Relaxed structures: BaPt5

In BaPt5, a fraction x of the Ba atoms was replaced by Sr. Every composition used one cell of 12 atoms with 2 of these sites, and the atoms and the lattice relaxed.

BaPt5 (P6/mmm), relaxed in PBE (VASP):
{"group": "P6/mmm", "cell": {"a": 5.602, "c": 4.357}, "sites": [["Ba", "1a", 0, 0, 0], ["Pt", "2c", "1/3", "2/3", 0], ["Pt", "3g", 0, 0.5, 0.5]]}

BaPt5 (P6/mmm), relaxed in rSCAN (VASP):
{"group": "P6/mmm", "cell": {"a": 5.578, "c": 4.326}, "sites": [["Ba", "1a", 0, 0, 0], ["Pt", "2c", "1/3", "2/3", 0], ["Pt", "3g", 0, 0.5, 0.5]]}

BaSrPt10 (P6/mmm), relaxed in rSCAN (VASP):
{"group": "P6/mmm", "cell": {"a": 5.509, "c": 8.713}, "sites": [["Ba", "1b", 0, 0, 0.5], ["Pt", "2c", "1/3", "2/3", 0], ["Pt", "2d", "1/3", "2/3", 0.5], ["Pt", "6i", 0, 0.5, 0.2488], ["Sr", "1a", 0, 0, 0]]}

SrPt5 (P6/mmm), relaxed in PBE (VASP):
{"group": "P6/mmm", "cell": {"a": 5.48, "c": 4.404}, "sites": [["Pt", "2c", "1/3", "2/3", 0], ["Pt", "3g", 0, 0.5, 0.5], ["Sr", "1a", 0, 0, 0]]}

SrPt5 (P6/mmm), relaxed in rSCAN (VASP):
{"group": "P6/mmm", "cell": {"a": 5.445, "c": 4.38}, "sites": [["Pt", "2c", "1/3", "2/3", 0], ["Pt", "3g", 0, 0.5, 0.5], ["Sr", "1a", 0, 0, 0]]}
